Computed properties of Sc5SbTe4 (I4/m)

The starting structure is a calculated one from the Alexandria database (agm003660177).

The geometry is from r2SCAN (our DFT code, 500 eV cutoff) under symmetry constraints. Single-point runs followed with the hybrid HSE06 (our DFT code). Values from PBEsol (our DFT code) follow a separate relaxation.

Computing times, on virtual CPUs of a shared AMD EPYC server
Method | k-points | One run
r2SCAN (our DFT code) | 7×7×7 | 99 s on 1 CPU
r2SCAN (VASP) | 7×7×7 | not given
PBEsol (our DFT code) | 7×7×7 | 48 s on 1 CPU
r2SCAN+rVV10 (VASP) | 7×7×7 | not given
TASK (VASP) | 7×7×7 | not given
HSE06 (our DFT code) | 7×7×7 | 57 s on 16 CPUs
HISS (our DFT code) | 7×7×7 | 55 s on 16 CPUs
One run is the wall time to compute the 10-atom cell from scratch, at fixed geometry with those k-points, plus any analysis of its bands, orbitals and charges, which differs between methods.

HSE06 tends to make a metal's bands too wide and its moments too large, so a GGA is often nearer to measurement. The density of states is a broadened average over interpolated bands, and can be 20% or more from the value at the Fermi level itself. The k-mesh alone can make changes of about 3% in the density of states, so its trend here is hardly resolved.

The crystal is tetragonal (I4/m). Its primitive cell in JSON:
{"lattice_angstrom": [[-4.6562, 4.6562, 2.9421], [4.6562, -4.6562, 2.9421], [4.6562, 4.6562, -2.9421]], "species": ["Sc", "Sc", "Sc", "Sc", "Sc", "Sb", "Te", "Te", "Te", "Te"], "fractional": [[0.0, 0.0, 0.0], [0.2096, 0.4005, 0.6101], [0.7904, 0.5995, 0.3899], [0.5995, 0.2096, 0.809], [0.4005, 0.7904, 0.191], [0.5, 0.5, 0.0], [0.0969, 0.6977, 0.7946], [0.9031, 0.3023, 0.2054], [0.3023, 0.0969, 0.3991], [0.6977, 0.9031, 0.6009]]}

At 0 K, PBEsol finds no imaginary vibration at the zone centre.

Property | Method and value
Formation energy (eV/atom) | r2SCAN gives −1.278, PBEsol gives −1.147
Volume per atom (Å³) | r2SCAN gives 25.51, PBEsol gives 24.46
Bulk modulus (GPa) | PBEsol gives 70
Density of states at E_F (states/eV per atom) | r2SCAN gives 0.68, HSE06 gives 0.54, PBEsol gives 0.64
Shear modulus (GPa) | PBEsol gives 33

It has no band gap in r2SCAN, and the states at the Fermi level are mainly Sc d. It has none in HSE06 or HISS either.